Relaxed structures: HfSnS4

In HfSnS4, every Hf atom was replaced by Ti, Zr or Mo. Each began in the structure of HfSnS4, and the atoms and the lattice relaxed within its symmetry.

HfSnS4 (P2/m), relaxed in vdW-DF (SIESTA):
{"group": "P2/m", "cell": {"a": 6.161, "b": 3.732, "c": 6.561, "beta": 91.35}, "sites": [["Hf", "1f", 0, 0.5, 0.5], ["S", "2m", 0.2391, 0, 0.6588], ["S", "2n", 0.2416, 0.5, 0.1747], ["Sn", "1a", 0, 0, 0]]}

TiSnS4 (P2/m), relaxed in vdW-DF (SIESTA):
{"group": "P2/m", "cell": {"a": 6.072, "b": 3.638, "c": 6.436, "beta": 90.91}, "sites": [["S", "2m", 0.2347, 0, 0.6501], ["S", "2n", 0.2433, 0.5, 0.1841], ["Sn", "1a", 0, 0, 0], ["Ti", "1f", 0, 0.5, 0.5]]}

ZrSnS4 (P2/m), relaxed in r2SCAN+rVV10 (our DFT code):
{"group": "P2/m", "cell": {"a": 5.922, "b": 3.656, "c": 6.419, "beta": 91.56}, "sites": [["S", "2m", 0.2472, 0, 0.6674], ["S", "2n", 0.2454, 0.5, 0.1669], ["Sn", "1a", 0, 0, 0], ["Zr", "1f", 0, 0.5, 0.5]]}

ZrSnS4 (P2/m), relaxed in rVV10 (our DFT code):
{"group": "P2/m", "cell": {"a": 5.816, "b": 3.707, "c": 6.541, "beta": 92.04}, "sites": [["S", "2m", 0.2542, 0, 0.6653], ["S", "2n", 0.2533, 0.5, 0.172], ["Sn", "1a", 0, 0, 0], ["Zr", "1f", 0, 0.5, 0.5]]}

ZrSnS4 (P2/m), relaxed in vdW-DF (SIESTA):
{"group": "P2/m", "cell": {"a": 6.155, "b": 3.752, "c": 6.598, "beta": 91.69}, "sites": [["S", "2m", 0.241, 0, 0.6615], ["S", "2n", 0.2427, 0.5, 0.1726], ["Sn", "1a", 0, 0, 0], ["Zr", "1f", 0, 0.5, 0.5]]}

MoSnS4 (P2/m), unstable to distortion according to a learned potential, relaxed in vdW-DF (SIESTA):
{"group": "P2/m", "cell": {"a": 5.914, "b": 3.564, "c": 6.669, "beta": 92.32}, "sites": [["Mo", "1f", 0, 0.5, 0.5], ["S", "2m", 0.24, 0, 0.3543], ["S", "2n", 0.2479, 0.5, 0.7976], ["Sn", "1a", 0, 0, 0]]}

TiSnS4 (P2/m), held on the lattice of HfSnS4, relaxed in r2SCAN+rVV10 (our DFT code):
{"group": "P2/m", "cell": {"a": 5.932, "b": 3.636, "c": 6.377, "beta": 91.25}, "sites": [["S", "2m", 0.2306, 0, 0.6549], ["S", "2n", 0.2372, 0.5, 0.1799], ["Sn", "1a", 0, 0, 0], ["Ti", "1f", 0, 0.5, 0.5]]}

TiSnS4 (P2/m), held on the lattice of HfSnS4, relaxed in rVV10 (our DFT code):
{"group": "P2/m", "cell": {"a": 5.831, "b": 3.691, "c": 6.508, "beta": 91.61}, "sites": [["S", "2m", 0.2369, 0, 0.6532], ["S", "2n", 0.2448, 0.5, 0.1865], ["Sn", "1a", 0, 0, 0], ["Ti", "1f", 0, 0.5, 0.5]]}

TiSnS4 (P2/m), held on the lattice of HfSnS4, relaxed in vdW-DF (SIESTA):
{"group": "P2/m", "cell": {"a": 6.152, "b": 3.732, "c": 6.564, "beta": 91.33}, "sites": [["S", "2m", 0.2268, 0, 0.6508], ["S", "2n", 0.2354, 0.5, 0.1861], ["Sn", "1a", 0, 0, 0], ["Ti", "1f", 0, 0.5, 0.5]]}
